Relaxed structures: ScAgZr2O6

In ScAgZr2O6, every Ag atom was replaced by Li, Na, Cu or Au. Each began in the structure of ScAgZr2O6, and the atoms and the lattice relaxed within its symmetry.

ScNaZr2O6 (I-42m), unstable to distortion according to a learned potential, relaxed in PBEsol (VASP):
{"group": "I-42m", "cell": {"a": 5.495, "c": 8.251}, "sites": [["Na", "2b", 0, 0, 0.5], ["O", "4c", 0, 0.5, 0], ["O", "8i", 0.1658, 0.1658, 0.7951], ["Sc", "2a", 0, 0, 0], ["Zr", "4d", 0, 0.5, 0.25]]}

ScAuZr2O6 (I-42m), held on the lattice of ScAgZr2O6, relaxed in PBEsol (VASP):
{"group": "I-42m", "cell": {"a": 5.47, "c": 8.303}, "sites": [["Au", "2b", 0, 0, 0.5], ["O", "4c", 0, 0.5, 0], ["O", "8i", 0.1647, 0.1647, 0.798], ["Sc", "2a", 0, 0, 0], ["Zr", "4d", 0, 0.5, 0.25]]}
